Relaxed structures: Zr2TiN3

One point defect at a time was put into Zr2TiN3: N vacancy (next to 6 Zr); Ti vacancy; Zr vacancy. The perfect cell has 24 atoms. Its lattice was held, and the atoms relaxed.

A neutral N vacancy (next to 6 Zr) in Zr2TiN3 (P-3m1), 24-atom cell, relaxed in PBEsol (Quantum ESPRESSO):
{"group": "P-3m1", "cell": {"a": 6.292, "c": 7.677}, "sites": [["N", "2d", "1/3", "2/3", 0.846], ["N", "3f", 0, 0.5, 0.5], ["N", "6i", 0.1672, 0.3343, 0.1515], ["Ti", "1a", 0, 0, 0], ["Ti", "3e", 0, 0.5, 0], ["Zr", "2d", "1/3", "2/3", 0.3284], ["Zr", "6i", 0.1694, 0.3388, 0.6778]]}

A neutral Ti vacancy in Zr2TiN3 (P-3m1), 24-atom cell, relaxed in PBEsol (Quantum ESPRESSO):
{"group": "P-3m1", "cell": {"a": 6.292, "c": 7.677}, "sites": [["N", "1b", 0, 0, 0.5], ["N", "2d", "1/3", "2/3", 0.8484], ["N", "3f", 0, 0.5, 0.5], ["N", "6i", 0.1743, 0.3486, 0.1594], ["Ti", "3e", 0, 0.5, 0], ["Zr", "2d", "1/3", "2/3", 0.3356], ["Zr", "6i", 0.164, 0.3279, 0.6836]]}

A neutral Zr vacancy in Zr2TiN3 (P-3m1), 24-atom cell, relaxed in PBEsol (Quantum ESPRESSO):
{"group": "P3m1", "cell": {"a": 6.292, "c": 7.677}, "sites": [["N", "1a", 0, 0, 0.1534], ["N", "1b", "1/3", "2/3", 0.5017], ["N", "1c", "2/3", "1/3", 0.8475], ["N", "3d", 0.004, 0.502, 0.1541], ["N", "3d", 0.1707, 0.3413, 0.8504], ["N", "3d", 0.3475, 0.1738, 0.4936], ["Ti", "1b", "1/3", "2/3", 0.0115], ["Ti", "3d", 0.3167, 0.1584, 0.9913], ["Zr", "1c", "2/3", "1/3", 0.3141], ["Zr", "3d", 0.1638, 0.3276, 0.3333], ["Zr", "3d", 0.5001, 0.0001, 0.6761]]}
